Relaxed structures: Sc4SnC2Sb

In Sc4SnC2Sb, every Sn atom was replaced by Al or Ga. Each began in the structure of Sc4SnC2Sb, and the atoms and the lattice relaxed within its symmetry.

Sc4AlC2Sb (P-6m2), unstable to distortion according to a learned potential, relaxed in PBEsol:
{"group": "P-6m2", "cell": {"a": 3.32, "c": 14.553}, "sites": [["Al", "1a", 0, 0, 0], ["C", "2i", "2/3", "1/3", 0.2544], ["Sb", "1d", "1/3", "2/3", 0.5], ["Sc", "2g", 0, 0, 0.3346], ["Sc", "2h", "1/3", "2/3", 0.1683]]}

Sc4GaC2Sb (P-6m2), held on the lattice of Sc4SnC2Sb, relaxed in r2SCAN:
{"group": "P-6m2", "cell": {"a": 3.397, "c": 14.504}, "sites": [["C", "2i", "2/3", "1/3", 0.2504], ["Ga", "1a", 0, 0, 0], ["Sb", "1d", "1/3", "2/3", 0.5], ["Sc", "2g", 0, 0, 0.3297], ["Sc", "2h", "1/3", "2/3", 0.1614]]}

Sc4GaC2Sb (P-6m2), held on the lattice of Sc4SnC2Sb, relaxed in PBEsol:
{"group": "P-6m2", "cell": {"a": 3.353, "c": 14.481}, "sites": [["C", "2i", "2/3", "1/3", 0.2506], ["Ga", "1a", 0, 0, 0], ["Sb", "1d", "1/3", "2/3", 0.5], ["Sc", "2g", 0, 0, 0.3304], ["Sc", "2h", "1/3", "2/3", 0.1627]]}
